RuIr6 (C2/m)

The starting structure is that of Ir (Fm-3m), with 1/7 of the Ir replaced by Ru in one ordered arrangement.

How was it computed?
We optimised the atoms and lattice with plane-wave PBEsol in VASP, keeping the symmetry. For comparison we relaxed it with the machine-learned potential MACE-MPA-0.

Computing times, on virtual CPUs of a shared server
Method | k-points | One run
PBEsol (VASP) | 11×11×6 | 2.5 min on 2 CPUs
MACE-MPA-0 | n/a | under 1 s on 1 CPU
One run is the wall time to compute the 7-atom cell from scratch, at fixed geometry with those k-points, plus any analysis of its bands, orbitals and charges, which differs between methods.

The density of states is a broadened average over interpolated bands, and can be 20% or more from the value at the Fermi level itself.

What does the calculation predict?
Property | Method and value
Formation energy (eV/atom) | PBEsol gives −0.018, MACE-MPA-0 gives −0.017
Volume per atom (Å³) | PBEsol gives 13.97, MACE-MPA-0 gives 14.31
Bulk modulus (GPa) | MACE-MPA-0 gives 430
Density of states at E_F (states/eV per atom) | PBEsol gives 0.89

It has no band gap in PBEsol, and the states at the Fermi level are mainly Ir d.

What is known of its stability?
At 0 K, MACE-MPA-0 finds no imaginary vibration in a supercell of 56 atoms.

Where are the atoms?
The crystal is monoclinic (C2/m). Its primitive cell in POSCAR format:
RuIr6
1.0
4.2737 -1.9113 0.0003
4.2737 1.9113 0.0003
-0.8543 0 5.9844
Ru Ir
1 6
Direct
0 0 0
0.5705 0.5705 0.7156
0.8572 0.8572 0.574
0.1428 0.1428 0.426
0.4295 0.4295 0.2844
0.7137 0.7137 0.1404
0.2863 0.2863 0.8596